LaCoF6 (P42/mcm)

The starting structure is that of TbCdF6 (P42/m), with Cd replaced by Co, and Tb replaced by La.

Method
VASP relaxed the atoms and the lattice in PBE+U, with PBE PAW potentials (F, Co, La), a 520 eV cutoff, Gaussian smearing of 0.05 eV, U = 3.32 eV on Co d and 5×5×3 k-points along the computed cell's own vectors. r2SCAN was run once at that geometry, with no U, from the same starting spins. The spins are collinear and spin–orbit coupling is left out, so no moment has an orbital part. An atom's moment is the part within a sphere round it, so the atoms' moments needn't add up to the cell's. In a test, such moments on V to Ni lay typically 0.2 to 0.4 μB from measured ordered moments. In a test, a search of spin orders like the one below ended with antiparallel spins for three in four known antiferromagnets, and with parallel ones for seven in eight ferromagnets.

Computing times, on virtual CPUs of a shared Intel Xeon server
Method | k-points | Work | Runs | Total CPU time
PBE+U (VASP) | 5×5×3 | 1 cell of 16 atoms, relaxed | 19 | 2.9 h
r2SCAN (VASP) | 5×5×3 | 1 cell of 16 atoms, fixed geometry | 1 | 44 min
A total includes any relaxation, mostly from another method's geometry, and further runs for band edges, spin states, other properties or references, whose cells and meshes can differ.

The PBE+U formation energy is against the pure elements, each relaxed by the same method but with no U on Co. It includes the fitted corrections of Wang et al. (2021) that the Materials Project uses: −0.462 eV for each F and −1.638 eV for each Co. In a test on known compounds, such values lay typically 0.05 eV per atom from measured enthalpies, and over 0.18 in one case of ten. It doesn't show whether the crystal is stable against other compounds.

Structure
The crystal is tetragonal (P42/mcm). Its 16-atom cell in extended XYZ format, in Å:
16
Lattice="5.0126 0 0 0 5.0126 0 0 0 8.6948" pbc="T T T"
F 3.584 1.429 4.347
F 3.584 3.584 0
F 1.429 1.429 0
F 1.429 3.584 4.347
F 0.992 0.992 3.069
F 4.02 0.992 7.417
F 0.992 4.02 7.417
F 4.02 4.02 3.069
F 4.02 4.02 5.626
F 0.992 4.02 1.278
F 4.02 0.992 1.278
F 0.992 0.992 5.626
Co 0 0 4.347
Co 0 0 0
La 2.506 2.506 6.521
La 2.506 2.506 2.174

Spin moments in μB, in the same order of atoms:
PBE+U: 0.09 0.09 0.09 0.09 0.11 0.11 0.11 0.11 0.11 0.11 0.11 0.11 3.28 3.28 0.03 0.03
r2SCAN: 0.09 0.09 0.09 0.09 0.12 0.12 0.12 0.12 0.12 0.12 0.12 0.12 3.25 3.25 0.03 0.03

Results
Net spin moment of the 16-atom cell: PBE+U gives 8.00 μB, r2SCAN gives 8.01 μB
Formation energy: PBE+U gives −3.310 eV/atom
Volume: PBE+U gives 13.65 Å³ per atom

In PBE+U the state given has parallel spins, and a gap at the computed k-points. Its spins started with sizes of 4 μB on Co. The crystal was first relaxed from a start with parallel spins, and one other pattern of signs was then tried at that geometry. The first state is the one given. The other had antiparallel spins that cancel, and lay within 1 meV per atom of Co of it, above or below. So small a difference leaves the true order open. The same was done from low starting moments on Co, which ended 66 meV per atom higher, with no moment on Co. The relaxation kept the symmetry of the atoms and their starting spins. Any distortions of under 0.02 Å were then averaged out. The crystal started in the space group P42/m and ended in P42/mcm.